Computed properties of La2V2O9 (C2/m)

This crystal was derived from La2Ta2O9 (C2/m) by replacing Ta by V.

PBEsol: plane-wave DFT (Quantum ESPRESSO), gave the structure
PET-OMat-S: machine-learned potential, relaxed for itself
r2SCAN+rVV10: meta-GGA DFT (VASP), at the PBEsol geometry

Computing times, on virtual CPUs of a shared server
Method | k-points | One run
PBEsol (Quantum ESPRESSO) | 8×5×8 | 3.2 min on 16 CPUs
r2SCAN+rVV10 (VASP) | 8×5×8 | not given
PET-OMat-S | n/a | under 1 s on 1 CPU
One run is the wall time to compute the 13-atom cell from scratch, at fixed geometry with those k-points, plus any analysis of its bands, orbitals and charges, which differs between methods.

A machine-learned potential finds that this structure, once disturbed, distorts and gains at least 105 meV per atom. The density of states is a broadened average over interpolated bands, and can be 20% or more from the value at the Fermi level itself.

Monoclinic, C2/m (No. 12), with a = 14.985 Å, b = 3.710 Å, c = 6.402 Å, β = 107.4°
O 4i (0.0709, 0, 0.142), 4i (0.4586, 0, 0.192), 2c (0, 0, 1/2), 4i (0.8322, 0, 0.107), 4i (0.2573, 0, 0.459)
La 4i (0.6788, 0, 0.172)
V 4i (0.0403, 0, 0.792)

Band gap (eV): PBEsol gives 0.02, r2SCAN+rVV10 gives 0.00
Formation energy (eV/atom): PBEsol gives −2.549
Volume per atom (Å³): PBEsol gives 13.06, PET-OMat-S gives 13.72
Density of states within 0.4 eV of E_F (states/eV per atom): r2SCAN+rVV10 gives 0.08

The PBEsol gap is so narrow that the bands may be crossed or inverted.

At 0 K, PET-OMat-S finds it unstable, with imaginary vibration at the zone centre (down to 683i cm⁻¹).